Relaxed structures: In7As6Sb

The amount of Hg in In7As6Sb was varied, by putting it in place of one In atom (site 1 of 7) in cells of 42 and 14 atoms. In each cell the atoms and the lattice relaxed.

Hg substituting for In (site 1 of 7) in In7As6Sb (R3m), 4.76% Hg, relaxed in PBEsol:
42
Lattice="-6.509 3.7569 0.0027 6.51 3.7586 -0.0054 -2.1546 -1.244 -24.9192" pbc="T T T"
As -4.324 2.524 -24.9
As 0.025 2.509 -24.903
As 4.348 2.51 -24.908
In -4.328 2.498 -22.28
In 0 2.518 -22.283
In 4.362 2.518 -22.287
As 0.02 0.012 -21.405
As -2.167 3.769 -21.404
As 2.182 3.754 -21.407
In 0.012 0.007 -18.779
In -2.161 3.765 -18.779
In 2.181 3.761 -18.781
As -2.159 1.259 -17.91
As 2.18 1.259 -17.904
As 0.012 5.016 -17.912
In -2.16 1.259 -15.282
In 2.178 1.258 -15.278
In 0.011 5.015 -15.285
As -4.33 2.509 -14.407
As 0.009 2.511 -14.41
As 4.351 2.512 -14.417
In -4.333 2.507 -11.793
In 0.006 2.509 -11.796
In 4.347 2.51 -11.805
Sb 0.006 0.004 -10.633
Sb -2.163 3.764 -10.633
Sb 2.179 3.76 -10.636
In 0.002 0.001 -7.794
In -2.164 3.765 -7.795
In 2.179 3.759 -7.798
As -2.164 1.261 -6.955
As 2.171 1.254 -6.955
As 0.01 5.011 -6.957
In -2.165 1.236 -4.289
In 2.19 1.265 -4.289
In -0.012 5.022 -4.292
As 0.004 2.508 -3.453
As -4.335 2.507 -3.45
As 4.345 2.509 -3.438
In -4.339 2.504 -0.792
In 0 2.506 -0.795
Hg 4.339 2.505 -0.799

Hg substituting for In (site 1 of 7) in In7As6Sb (R3m), 14.3% Hg, spin-polarized, relaxed in PBEsol (doubtful: the k-mesh, or the interpolation on it, may be too coarse):
14
Lattice="-4.334 0 0 -2.167 3.7534 0 2.167 -1.2511 -24.9874" pbc="T T T"
As -4.334 2.502 -24.945
In -4.334 2.502 -22.333
As 0 0 -21.443
In 0 0 -18.823
As -2.167 1.251 -17.95
In -2.167 1.251 -15.332
As -4.334 2.502 -14.456
In -4.334 2.502 -11.853
Sb 0 0 -10.658
In 0 0 -7.811
As -2.167 1.251 -6.977
In -2.167 1.251 -4.305
As -4.334 2.502 -3.449
Hg -4.334 2.502 -0.825
